Relaxed structures: Cd2Zn2S3Se

One point defect at a time was put into Cd2Zn2S3Se: S vacancy (next to 4 Cd); Cd vacancy (site 1 of 2). The perfect cell has 32 atoms. Its lattice was held, and the atoms relaxed.

Cd2Zn2S3Se (P3m1), relaxed in r2SCAN:
{"group": "P3m1", "cell": {"a": 4.02, "c": 13.271}, "sites": [["Cd", "1a", 0, 0, 0.5046], ["Cd", "1b", "1/3", "2/3", 0.2409], ["S", "1a", 0, 0, 0.3141], ["S", "1b", "1/3", "2/3", 0.0495], ["S", "1c", "2/3", "1/3", 0.5767], ["Se", "1a", 0, 0, 0.8138], ["Zn", "1a", 0, 0, 0.9984], ["Zn", "1c", "2/3", "1/3", 0.752]]}

Cd2Zn2S3Se (P3m1), relaxed in PBEsol:
{"group": "P3m1", "cell": {"a": 3.99, "c": 13.162}, "sites": [["Cd", "1a", 0, 0, 0.5042], ["Cd", "1b", "1/3", "2/3", 0.2412], ["S", "1a", 0, 0, 0.3139], ["S", "1b", "1/3", "2/3", 0.0498], ["S", "1c", "2/3", "1/3", 0.576], ["Se", "1a", 0, 0, 0.8139], ["Zn", "1a", 0, 0, 0.9992], ["Zn", "1c", "2/3", "1/3", 0.7517]]}

A neutral S vacancy (next to 4 Cd) in Cd2Zn2S3Se (P3m1), 32-atom cell, relaxed in r2SCAN:
{"group": "P3m1", "cell": {"a": 8.04, "c": 13.271}, "sites": [["Cd", "1a", 0, 0, 0.5299], ["Cd", "1b", "1/3", "2/3", 0.7543], ["Cd", "3d", 0.0016, 0.5008, 0.4955], ["Cd", "3d", 0.2896, 0.1448, 0.7477], ["S", "1b", "1/3", "2/3", 0.9474], ["S", "1c", "2/3", "1/3", 0.4232], ["S", "3d", 0.1601, 0.3203, 0.4306], ["S", "3d", 0.329, 0.1645, 0.9436], ["S", "3d", 0.5032, 0.0065, 0.6876], ["Se", "1a", 0, 0, 0.1868], ["Se", "3d", 0.0014, 0.5007, 0.186], ["Zn", "1a", 0, 0, 0.0019], ["Zn", "1c", "2/3", "1/3", 0.2478], ["Zn", "3d", 0.0004, 0.5002, 0.9977], ["Zn", "3d", 0.1652, 0.3305, 0.2522]]}

A neutral S vacancy (next to 4 Cd) in Cd2Zn2S3Se (P3m1), 32-atom cell, relaxed in PBEsol:
{"group": "P3m1", "cell": {"a": 7.981, "c": 13.162}, "sites": [["Cd", "1a", 0, 0, 0.5348], ["Cd", "1b", "1/3", "2/3", 0.7534], ["Cd", "3d", 0.0024, 0.5012, 0.4952], ["Cd", "3d", 0.2904, 0.1452, 0.7469], ["S", "1b", "1/3", "2/3", 0.9466], ["S", "1c", "2/3", "1/3", 0.4239], ["S", "3d", 0.1591, 0.3182, 0.4319], ["S", "3d", 0.3289, 0.1645, 0.9428], ["S", "3d", 0.5033, 0.0065, 0.6872], ["Se", "1a", 0, 0, 0.1865], ["Se", "3d", 0.0017, 0.5008, 0.1859], ["Zn", "1a", 0, 0, 0.001], ["Zn", "1c", "2/3", "1/3", 0.248], ["Zn", "3d", 0.0005, 0.5003, 0.9969], ["Zn", "3d", 0.1651, 0.3301, 0.253]]}

A neutral Cd vacancy (site 1 of 2) in Cd2Zn2S3Se (P3m1), 32-atom cell, spin-polarized, relaxed in r2SCAN:
{"group": "P3m1", "cell": {"a": 8.04, "c": 13.271}, "sites": [["Cd", "1a", 0, 0, 0.4951], ["Cd", "3d", 0.0007, 0.5004, 0.5034], ["Cd", "3d", 0.3405, 0.1703, 0.7531], ["S", "1a", 0, 0, 0.6853], ["S", "1b", "1/3", "2/3", 0.955], ["S", "1c", "2/3", "1/3", 0.4255], ["S", "3d", 0.0193, 0.5097, 0.6909], ["S", "3d", 0.1679, 0.3358, 0.4235], ["S", "3d", 0.3339, 0.167, 0.9481], ["Se", "1a", 0, 0, 0.1849], ["Se", "3d", 0.5001, 0.0003, 0.1851], ["Zn", "1a", 0, 0, 0.9973], ["Zn", "1c", "2/3", "1/3", 0.2499], ["Zn", "3d", 0.0022, 0.5011, 0.9964], ["Zn", "3d", 0.1667, 0.3335, 0.2488]]}

A neutral Cd vacancy (site 1 of 2) in Cd2Zn2S3Se (P3m1), 32-atom cell, spin-polarized, relaxed in PBEsol (doubtful):
{"group": "P3m1", "cell": {"a": 7.981, "c": 13.162}, "sites": [["Cd", "1c", "2/3", "1/3", 0.4964], ["Cd", "3d", 0.0096, 0.5048, 0.7531], ["Cd", "3d", 0.1665, 0.333, 0.5048], ["S", "1a", 0, 0, 0.9469], ["S", "1b", "1/3", "2/3", 0.4272], ["S", "1c", "2/3", "1/3", 0.6865], ["S", "3d", 0.0011, 0.5006, 0.9478], ["S", "3d", 0.1549, 0.3097, 0.6917], ["S", "3d", 0.3308, 0.1654, 0.4247], ["Se", "1c", "2/3", "1/3", 0.1843], ["Se", "3d", 0.1671, 0.3341, 0.185], ["Zn", "1b", "1/3", "2/3", 0.2509], ["Zn", "1c", "2/3", "1/3", 0.9949], ["Zn", "3d", 0.1625, 0.325, 0.9951], ["Zn", "3d", 0.3328, 0.1664, 0.2491]]}
